Relaxed structures: Cd2Hg4S3Te3

In Cd2Hg4S3Te3, one S atom in 9 (next to 3 Cd and 1 Hg) was replaced by Se or Bi. All runs used one cell of 36 atoms, in which the atoms and the lattice relaxed.

Se substituting for S (next to 3 Cd and 1 Hg) in Cd2Hg4S3Te3 (P3m1), 1 in 9, relaxed in PBEsol (VASP):
{"group": "P31m", "cell": {"a": 7.59, "c": 21.525}, "sites": [["Cd", "3c", 0, 0.3322, 0.1906], ["Cd", "3c", 0, 0.6552, 0.3394], ["Hg", "1a", 0, 0, 0.0062], ["Hg", "1a", 0, 0, 0.494], ["Hg", "2b", "1/3", "2/3", 0.0072], ["Hg", "2b", "1/3", "2/3", 0.4927], ["Hg", "3c", 0, 0.3351, 0.6432], ["Hg", "3c", 0, 0.666, 0.8248], ["S", "2b", "1/3", "2/3", 0.3726], ["S", "3c", 0, 0.3346, 0.5256], ["S", "3c", 0, 0.665, 0.2212], ["Se", "1a", 0, 0, 0.3707], ["Te", "1a", 0, 0, 0.8773], ["Te", "2b", "1/3", "2/3", 0.878], ["Te", "3c", 0, 0.3325, 0.0594], ["Te", "3c", 0, 0.6679, 0.6958]]}

Bi substituting for S (next to 3 Cd and 1 Hg) in Cd2Hg4S3Te3 (P3m1), 1 in 9, relaxed in PBEsol (VASP):
{"group": "P31m", "cell": {"a": 7.624, "c": 21.601}, "sites": [["Bi", "1a", 0, 0, 0.3608], ["Cd", "3c", 0, 0.3289, 0.1911], ["Cd", "3c", 0, 0.634, 0.3388], ["Hg", "1a", 0, 0, 0.0054], ["Hg", "1a", 0, 0, 0.4882], ["Hg", "2b", "1/3", "2/3", 0.0084], ["Hg", "2b", "1/3", "2/3", 0.4949], ["Hg", "3c", 0, 0.3382, 0.6433], ["Hg", "3c", 0, 0.665, 0.8254], ["S", "2b", "1/3", "2/3", 0.3746], ["S", "3c", 0, 0.341, 0.5282], ["S", "3c", 0, 0.6604, 0.2185], ["Te", "1a", 0, 0, 0.8773], ["Te", "2b", "1/3", "2/3", 0.879], ["Te", "3c", 0, 0.331, 0.0587], ["Te", "3c", 0, 0.6703, 0.6975]]}
